Relaxed structures: Sc3SiC

One point defect at a time was put into Sc3SiC: C vacancy; Si-on-C antisite; C-on-Si antisite. The perfect cell has 35 atoms. Its lattice was held, and the atoms relaxed.

A neutral C vacancy in Sc3SiC (Pm-3m), 35-atom cell, relaxed in r2SCAN:
{"group": "R-3", "cell": {"a": 16.532, "c": 7.653}, "sites": [["C", "18f", 0.0472, 0.2369, 0.1683], ["Sc", "9e", 0, 0.5, 0], ["Sc", "18f", 0.0232, 0.6189, 0.3328], ["Sc", "18f", 0.0234, 0.1199, 0.3324], ["Sc", "18f", 0.0718, 0.8574, 0.9996], ["Si", "3a", 0, 0, 0], ["Si", "18f", 0.0472, 0.2365, 0.6654]]}

A neutral C vacancy in Sc3SiC (Pm-3m), 35-atom cell, relaxed in PBEsol:
{"group": "R-3", "cell": {"a": 16.39, "c": 7.587}, "sites": [["C", "18f", 0.0471, 0.8104, 0.6688], ["Sc", "9d", 0, 0.5, 0.5], ["Sc", "18f", 0.0232, 0.4043, 0.8325], ["Sc", "18f", 0.0234, 0.9038, 0.8327], ["Sc", "18f", 0.0718, 0.2143, 0.4995], ["Si", "3b", 0, 0, 0.5], ["Si", "18f", 0.0473, 0.8104, 0.1657]]}

A neutral Si-on-C antisite in Sc3SiC (Pm-3m), 35-atom cell, relaxed in r2SCAN:
{"group": "R-3", "cell": {"a": 16.532, "c": 7.653}, "sites": [["C", "18f", 0.0494, 0.2422, 0.1599], ["Sc", "9e", 0, 0.5, 0], ["Sc", "18f", 0.0239, 0.6205, 0.3372], ["Sc", "18f", 0.0259, 0.1273, 0.3203], ["Sc", "18f", 0.0721, 0.8549, 0.9998], ["Si", "3a", 0, 0, 0], ["Si", "3b", 0, 0, 0.5], ["Si", "18f", 0.0477, 0.2378, 0.666]]}

A neutral Si-on-C antisite in Sc3SiC (Pm-3m), 35-atom cell, relaxed in PBEsol:
{"group": "R-3", "cell": {"a": 16.39, "c": 7.587}, "sites": [["C", "18f", 0.0495, 0.8071, 0.6594], ["Sc", "9d", 0, 0.5, 0.5], ["Sc", "18f", 0.0241, 0.4035, 0.8376], ["Sc", "18f", 0.0259, 0.8985, 0.82], ["Sc", "18f", 0.072, 0.2171, 0.4999], ["Si", "3a", 0, 0, 0], ["Si", "3b", 0, 0, 0.5], ["Si", "18f", 0.0476, 0.8103, 0.1656]]}

A neutral C-on-Si antisite in Sc3SiC (Pm-3m), 35-atom cell, relaxed in r2SCAN:
35
Lattice="0 6.2486 4.4184 -9.3729 3.1243 0 3.1243 -3.1243 8.8368" pbc="T T T"
Sc -4.949 4.392 1.939
Sc -7.861 4.738 2.107
C -0.008 -0.004 2.225
Sc -4.434 1.289 2.224
C -3.169 3.102 2.191
Sc -1.48 1.632 2.354
Sc 0.144 -0.08 4.397
Si -6.255 3.111 4.389
Sc -3.283 3.19 4.419
Si 0.004 3.162 4.439
Sc -6.063 5.988 4.389
Si -3.091 6.254 4.431
Sc -7.606 8.015 6.324
Sc -1.556 1.53 6.523
Sc 1.729 -1.42 6.625
C 0.008 -0.017 6.628
C -3.131 3.105 6.628
Sc -1.55 4.674 6.622
C -6.233 6.276 6.588
Sc 1.453 1.715 6.661
Sc -4.557 1.417 6.81
Sc -4.794 4.545 6.765
Sc 3.106 -3.042 8.848
Sc 0.153 -0.106 8.827
Sc -3.135 3.033 8.841
Si -0.06 3.066 8.838
Sc -6.29 6.348 8.832
Si -6.32 3.214 8.864
Si -3.113 6.229 8.893
C -3.809 0.674 9.053
Sc -1.399 4.504 10.965
C -6.253 6.247 11.046
Sc 1.438 1.665 11.071
C -3.105 3.132 11.074
Sc -4.702 4.65 11.069

A neutral C-on-Si antisite in Sc3SiC (Pm-3m), 35-atom cell, relaxed in PBEsol:
35
Lattice="0 6.1948 4.3804 -9.2922 3.0974 0 3.0974 -3.0974 8.7608" pbc="T T T"
Sc -7.771 4.674 2.099
C -0.009 -0.004 2.202
Sc -4.446 1.33 2.204
C -3.131 3.082 2.171
Sc -1.479 1.601 2.292
Si -3.088 -0.009 4.424
Sc 0.096 -0.042 4.368
Si -6.2 3.084 4.352
Sc -3.198 3.132 4.379
Si -0.002 3.131 4.397
Sc -6.053 5.973 4.357
Si -3.082 6.196 4.389
Sc -7.598 7.884 6.361
Sc 1.67 -1.458 6.55
Sc -1.567 1.5 6.548
C -6.184 6.211 6.538
C 0 -0.017 6.574
Sc 1.468 1.651 6.599
C -3.097 3.088 6.567
Sc -1.535 4.631 6.569
Sc -4.551 1.443 6.703
Sc -4.72 4.537 6.664
Sc 0.143 -0.102 8.751
Sc -6.177 0.067 8.767
Sc -3.131 3.016 8.764
Si -0.035 3.069 8.754
Si -6.258 3.182 8.783
Sc -6.208 6.249 8.756
C -3.751 0.67 8.913
Sc -1.759 1.313 10.718
Sc -1.406 4.484 10.875
C -6.197 6.188 10.948
Sc 1.464 1.619 10.97
C -3.082 3.108 10.974
Sc -4.632 4.636 11.002
